Crystal record: HfTi3C4 (P4/mmm)

This crystal was derived from HfZr3C4 (P4/mmm; itself made from ZrC by substitution) by replacing Zr by Ti.

How was it computed?
The geometry is from PBEsol (420 eV cutoff) under symmetry constraints. Values from the machine-learned potential PET-MAD-S 1.6 and r2SCAN follow a separate relaxation.

Computing times, on virtual CPUs of a shared Intel Xeon (Granite Rapids) server
Method | k-points | One run
PBEsol | 11×11×4 | 32 s on 1 CPU
r2SCAN | 11×11×4 | 1.7 min on 1 CPU
PET-MAD-S 1.6 | n/a | under 1 s on 1 CPU
One run is the wall time to compute the 8-atom cell from scratch, at fixed geometry with those k-points, plus any analysis of its bands, orbitals and charges, which differs between methods.

The formation energy's elemental references include diamond-cubic C. The resistivity is only the part that phonons cause in a perfect, ordered crystal, by the Boltzmann equation with harmonic phonons and no thermal expansion. In tests, half of 39 compounds measured 1.2 to 2 times PBEsol's, in part from their defects. A third measured more, carbides often several times as much, and a few somewhat less. Spin-orbit coupling is left out, and can matter with Hf: in tests with Ta, W, Re, Ir and Pt, leaving it out put the resistivity 4 to 36% low. The mean over directions is the inverse of the mean conductivity, and is near a polycrystal's value.

Where are the atoms?
Tetragonal, P4/mmm (No. 123), with a = 3.107 Å, c = 8.740 Å
C 2g (0, 0, 0.242), 1d (1/2, 1/2, 1/2), 1c (1/2, 1/2, 0)
Ti 1a (0, 0, 0), 2h (1/2, 1/2, 0.243)
Hf 1b (0, 0, 1/2)

What does the calculation predict?
Method | Formation energy (eV/atom) | Volume per atom (Å³) | Resistivity from phonons at 300 K (mean over directions), in μΩ cm | Bulk modulus (GPa)
PBEsol | −0.899 | 10.54 | 18.4 | 257
PET-MAD-S 1.6 | −1.034 | 10.85 | n/a | 229
r2SCAN | −1.023 | 10.79 | n/a | 252

It has no band gap in PBEsol, and the states at the Fermi level are mainly C p and Ti d.

What is known of its stability?
At 0 K, PBEsol finds no imaginary vibration in a supercell of 144 atoms.